Trigonal FeNi6O8 from first principles

The starting structure is that of Ni6MnO8 (Fm-3m), with Mn replaced by Fe.

VASP relaxed the atoms and the lattice in PBE+U, with PBE PAW potentials (O, Fe_pv, Ni_pv), a 520 eV cutoff, Gaussian smearing of 0.05 eV, U = 5.3 eV on Fe d, U = 6.2 eV on Ni d and 5×5×5 k-points along the computed cell's own vectors. r2SCAN was run once at that geometry, with no U, from the same starting spins. The spins are collinear and spin–orbit coupling is left out, so no moment has an orbital part. An atom's moment is the part within a sphere round it, so the atoms' moments needn't add up to the cell's. In a test, such moments on V to Ni lay typically 0.2 to 0.4 μB from measured ordered moments. In a test, a search of spin orders like the one below ended with antiparallel spins for three in four known antiferromagnets, and with parallel ones for seven in eight ferromagnets.

Computing times, on virtual CPUs of a shared server
Method | k-points | Work | Runs | Total CPU time
PBE+U (VASP) | 5×5×5 | 1 cell of 15 atoms, relaxed | 16 | 3.2 h
r2SCAN (VASP) | 5×5×5 | 1 cell of 15 atoms, fixed geometry | 1 | 26 min
A total includes any relaxation, mostly from another method's geometry, and further runs for band edges, spin states, other properties or references, whose cells and meshes can differ.

The relaxed crystal lies within 0.1 Å of the higher symmetry Fm-3m. In a test of crystals so near a higher symmetry, about one in twenty had stopped over 1 meV per atom short of its minimum. In a metal, r2SCAN tends to overstate moments. The PBE+U formation energy is against the pure elements, each relaxed by the same method but with no U on Fe or Ni. It includes the fitted corrections of Wang et al. (2021) that the Materials Project uses: −0.687 eV for each O, −2.256 eV for each Fe and −2.541 eV for each Ni. In a test on known compounds, such values lay typically 0.05 eV per atom from measured enthalpies, and over 0.18 in one case of ten. It doesn't show whether the crystal is stable against other compounds.

The crystal is trigonal, R-3m (No. 166, hexagonal axes), with a = 5.960 Å, c = 14.521 Å. These and the sites are of the conventional cell, and the computed one has 15 atoms.

Element | Site | Position | Spin moment in PBE+U (μB) | Spin moment in r2SCAN (μB)
O | 18h | 0.1557, 0.3114, 0.0780 | 0.00 | 0.04
O | 6c | 0, 0, 0.2504 | 0.00 | 0.00
Fe | 3a | 0, 0, 0 | 3.93 | 3.62
Ni | 9d | 0, 1/2, 1/2 | 1.75 | 1.60
Ni | 9e | 0, 1/2, 0 | −1.75 | −1.60

Property | Method and value
Net spin moment of the 15-atom cell | PBE+U gives 4.00 μB, r2SCAN gives 4.00 μB
Formation energy | PBE+U gives −1.253 eV/atom
Volume | PBE+U gives 9.93 Å³ per atom

In PBE+U the state given has antiparallel spins that don't cancel, and no gap or one of under 0.1 eV. Its spins started with sizes of 5 μB on Fe and 3 μB on Ni. The crystal was first relaxed from a start with parallel spins, and two other patterns of signs were then tried at that geometry. The lower lay 63 meV per atom of Fe or Ni below the first state, so it was relaxed in its turn and is the one given. The first had parallel spins, with a net moment of 16.00 μB for this cell. An order that wasn't tried may lie lower. The relaxation kept the symmetry of the atoms and their starting spins. Any distortions of under 0.02 Å were then averaged out. The crystal started in the space group Fm-3m and ended in R-3m. That change may belong to this one state at 0 K, and need not be seen in a sample.